Relaxed structures: CdMnS2

The amount of In in CdMnS2 was varied, by putting it in place of one Mn atom in cells of 28 and 16 atoms. In each cell the atoms and the lattice relaxed.

In substituting for Mn in CdMnS2 (R3m), 14.3% In, spin-polarized, relaxed in PBEsol (GPAW):
{"group": "R3", "cell": {"a": 10.715, "c": 19.485}, "sites": [["Cd", "3a", 0, 0, 0.1419], ["Cd", "9b", 0.048, 0.808, 0.8095], ["Cd", "9b", 0.1415, 0.4267, 0.1411], ["In", "3a", 0, 0, 0.652], ["Mn", "9b", 0.0384, 0.8073, 0.311], ["Mn", "9b", 0.144, 0.4346, 0.6433], ["S", "3a", 0, 0, 0.0129], ["S", "3a", 0, 0, 0.5206], ["S", "9b", 0.0486, 0.8108, 0.1894], ["S", "9b", 0.0526, 0.7947, 0.6796], ["S", "9b", 0.1379, 0.4303, 0.0122], ["S", "9b", 0.1433, 0.4293, 0.5215]]}

In substituting for Mn in CdMnS2 (R3m), 25% In, spin-polarized, relaxed in PBEsol (GPAW):
{"group": "R3m", "cell": {"a": 8.145, "c": 19.374}, "sites": [["Cd", "3a", 0, 0, 0.9934], ["Cd", "9b", 0.001, 0.5005, 0.0015], ["In", "3a", 0, 0, 0.5151], ["Mn", "9b", 0.1677, 0.3354, 0.8327], ["S", "3a", 0, 0, 0.3824], ["S", "3a", 0, 0, 0.8637], ["S", "9b", 0.0259, 0.513, 0.8708], ["S", "9b", 0.1685, 0.337, 0.7101]]}
